Magnetic moments of LiCo3Pt4O12 (Im-3)

The starting structure is that of CaCu3Pt4O12 (Im-3), with Cu replaced by Co, and Ca replaced by Li.

Method
VASP relaxed the atoms and the lattice in PBE+U, with PBE PAW potentials (Li_sv, O, Co, Pt), a 520 eV cutoff, Gaussian smearing of 0.05 eV, U = 3.32 eV on Co d and 4×4×4 k-points along the computed cell's own vectors. r2SCAN was run once at that geometry, with no U, from the same starting spins. The spins are collinear and spin–orbit coupling is left out, so no moment has an orbital part. An atom's moment is the part within a sphere round it, so the atoms' moments needn't add up to the cell's. In a test, such moments on V to Ni lay typically 0.2 to 0.4 μB from measured ordered moments. In a test, a search of spin orders like the one below ended with antiparallel spins for three in four known antiferromagnets, and with parallel ones for seven in eight ferromagnets.

Computing times, on virtual CPUs of a shared server
Method | k-points | Work | Runs | Total CPU time
PBE+U (VASP) | 4×4×4 | 1 cell of 20 atoms, relaxed | 16 | 16 h
r2SCAN (VASP) | 4×4×4 | 1 cell of 20 atoms, fixed geometry | 1 | 81 min
A total includes any relaxation, mostly from another method's geometry, and further runs for band edges, spin states, other properties or references, whose cells and meshes can differ.

A machine-learned potential finds that the relaxed structure, once disturbed, distorts and gains about 61 meV per atom or more. In a metal, r2SCAN tends to overstate moments. The PBE+U formation energy is against the pure elements, each relaxed by the same method but with no U on Co. It includes the fitted corrections of Wang et al. (2021) that the Materials Project uses: −0.687 eV for each O and −1.638 eV for each Co. In a test on known compounds, such values lay typically 0.05 eV per atom from measured enthalpies, and over 0.18 in one case of ten. It doesn't show whether the crystal is stable against other compounds.

Structure
The crystal is cubic (Im-3). Its 20-atom cell in extended XYZ format, in Å:
20
Lattice="-3.7814 3.7814 3.7814 3.7814 -3.7814 3.7814 3.7814 3.7814 -3.7814" pbc="T T T"
Li 0 0 0
O 2.453 1.384 3.781
O 1.329 5.166 0
O 2.453 -1.384 3.781
O 1.329 2.397 0
O 1.384 3.781 2.453
O 5.166 0 1.329
O -1.384 3.781 2.453
O 2.397 0 1.329
O 3.781 2.453 1.384
O 0 1.329 5.166
O 3.781 2.453 -1.384
O 0 1.329 2.397
Co 0 0 3.781
Co 0 3.781 0
Co 3.781 0 0
Pt 1.891 1.891 -1.891
Pt -1.891 1.891 1.891
Pt 1.891 -1.891 1.891
Pt 1.891 1.891 1.891

Spin moments in μB, in the same order of atoms:
PBE+U: 0.00 0.03 0.03 0.03 0.03 −0.01 −0.01 −0.01 −0.01 0.01 0.01 0.01 0.01 2.40 2.43 −2.40 0.02 0.02 0.02 0.02
r2SCAN: 0.00 0.04 0.04 0.04 0.04 −0.02 −0.02 −0.02 −0.02 0.02 0.02 0.02 0.02 2.28 2.32 −2.28 0.03 0.03 0.03 0.03

Results
Net spin moment of the 20-atom cell: PBE+U gives 2.72 μB, r2SCAN gives 2.67 μB
Formation energy: PBE+U gives −1.087 eV/atom
Volume: PBE+U gives 10.81 Å³ per atom

In PBE+U the state given has antiparallel spins that don't cancel, and no gap or one of under 0.1 eV. Its spins started with sizes of 4 μB on Co. The crystal was first relaxed from a start with parallel spins, and one other pattern of signs was then tried at that geometry. That lay 5 meV per atom of Co below the first state, so it was relaxed in its turn and is the one given. The first had parallel spins, with a net moment of 8.18 μB for this cell. So small a difference leaves the true order open. The relaxation kept the symmetry of the atoms and their starting spins. Any distortions of under 0.02 Å were then averaged out.